Relaxed structures: Mn2FeCo

A uniaxial stress strained Mn2FeCo along [001]. Positive strain is tensile. Indices refer to the conventional cell of the ordered crystal (Pmm2). The atoms and the rest of the lattice relaxed, so that the only stress is the imposed one.

Mn2FeCo (Pmm2), -2% uniaxial strain along [001], relaxed in PBE (Quantum ESPRESSO) (doubtful):
{"group": "Pmm2", "cell": {"a": 2.486, "b": 3.936, "c": 4.217}, "sites": [["Co", "1d", 0.5, 0.5, 0.1715], ["Fe", "1a", 0, 0, 0.3296], ["Mn", "1b", 0, 0.5, 0.6627], ["Mn", "1c", 0.5, 0, 0.8361]]}

Mn2FeCo (Pmm2), -1% uniaxial strain along [001], relaxed in PBE (Quantum ESPRESSO) (doubtful):
{"group": "Pmm2", "cell": {"a": 2.477, "b": 3.93, "c": 4.26}, "sites": [["Co", "1d", 0.5, 0.5, 0.1707], ["Fe", "1a", 0, 0, 0.3307], ["Mn", "1b", 0, 0.5, 0.6614], ["Mn", "1c", 0.5, 0, 0.8373]]}

Mn2FeCo (Pmm2), +1% uniaxial strain along [001], relaxed in PBE (Quantum ESPRESSO) (doubtful):
{"group": "Pmm2", "cell": {"a": 2.461, "b": 3.917, "c": 4.346}, "sites": [["Co", "1d", 0.5, 0.5, 0.1693], ["Fe", "1a", 0, 0, 0.3324], ["Mn", "1b", 0, 0.5, 0.6592], ["Mn", "1c", 0.5, 0, 0.8391]]}

Mn2FeCo (Pmm2), +2% uniaxial strain along [001], relaxed in PBE (Quantum ESPRESSO) (doubtful):
{"group": "Pmm2", "cell": {"a": 2.454, "b": 3.911, "c": 4.389}, "sites": [["Co", "1d", 0.5, 0.5, 0.1688], ["Fe", "1a", 0, 0, 0.333], ["Mn", "1b", 0, 0.5, 0.6582], ["Mn", "1c", 0.5, 0, 0.8399]]}

Mn2FeCo (Pmm2), +2% uniaxial strain along [001], other dimensions held, relaxed in PBE (Quantum ESPRESSO) (doubtful):
{"group": "Pmm2", "cell": {"a": 2.469, "b": 3.924, "c": 4.389}, "sites": [["Co", "1d", 0.5, 0.5, 0.1693], ["Fe", "1a", 0, 0, 0.3326], ["Mn", "1b", 0, 0.5, 0.6585], ["Mn", "1c", 0.5, 0, 0.8396]]}
